Relaxed structures: TiAu

In TiAu, every Au atom was replaced by Ni, Ag or Hg. Each began in the structure of TiAu, and the atoms and the lattice relaxed within its symmetry.

TiAu (Pmma), spin-polarized, relaxed in HSE06:
{"group": "Pmma", "cell": {"a": 4.62, "b": 2.937, "c": 4.981}, "sites": [["Au", "2f", 0.25, 0.5, 0.3278], ["Ti", "2e", 0.25, 0, 0.8236]]}

TiNi (Pmma), relaxed in r2SCAN:
{"group": "Pmma", "cell": {"a": 4.133, "b": 2.799, "c": 4.604}, "sites": [["Ni", "2f", 0.25, 0.5, 0.3216], ["Ti", "2e", 0.25, 0, 0.7776]]}

TiNi (Pmma), relaxed in PBEsol:
{"group": "Pmma", "cell": {"a": 4.193, "b": 2.707, "c": 4.579}, "sites": [["Ni", "2f", 0.25, 0.5, 0.3184], ["Ti", "2e", 0.25, 0, 0.7832]]}

TiNi (Pmma), relaxed in HSE06:
{"group": "Pmma", "cell": {"a": 4.082, "b": 2.83, "c": 4.623}, "sites": [["Ni", "2f", 0.25, 0.5, 0.3262], ["Ti", "2e", 0.25, 0, 0.7726]]}

TiHg (Pmma), spin-polarized, relaxed in r2SCAN:
{"group": "Pmma", "cell": {"a": 4.735, "b": 3.09, "c": 5.09}, "sites": [["Hg", "2f", 0.25, 0.5, 0.3254], ["Ti", "2e", 0.25, 0, 0.8354]]}

TiHg (Pmma), spin-polarized, relaxed in PBEsol:
{"group": "Pmma", "cell": {"a": 4.709, "b": 3.07, "c": 4.992}, "sites": [["Hg", "2f", 0.25, 0.5, 0.3206], ["Ti", "2e", 0.25, 0, 0.8291]]}

TiHg (Pmma), spin-polarized, relaxed in HSE06:
{"group": "Pmma", "cell": {"a": 4.738, "b": 3.046, "c": 5.161}, "sites": [["Hg", "2f", 0.25, 0.5, 0.3302], ["Ti", "2e", 0.25, 0, 0.8418]]}

TiHg (Pmma), held on the lattice of TiAu, relaxed in r2SCAN:
{"group": "Pmma", "cell": {"a": 4.602, "b": 2.979, "c": 4.925}, "sites": [["Hg", "2f", 0.25, 0.5, 0.3209], ["Ti", "2e", 0.25, 0, 0.825]]}

TiHg (Pmma), held on the lattice of TiAu, relaxed in PBEsol:
{"group": "Pmma", "cell": {"a": 4.588, "b": 2.891, "c": 4.905}, "sites": [["Hg", "2f", 0.25, 0.5, 0.3256], ["Ti", "2e", 0.25, 0, 0.8303]]}

TiHg (Pmma), held on the lattice of TiAu, relaxed in HSE06:
{"group": "Pmma", "cell": {"a": 4.62, "b": 2.937, "c": 4.98}, "sites": [["Hg", "2f", 0.25, 0.5, 0.3238], ["Ti", "2e", 0.25, 0, 0.8269]]}
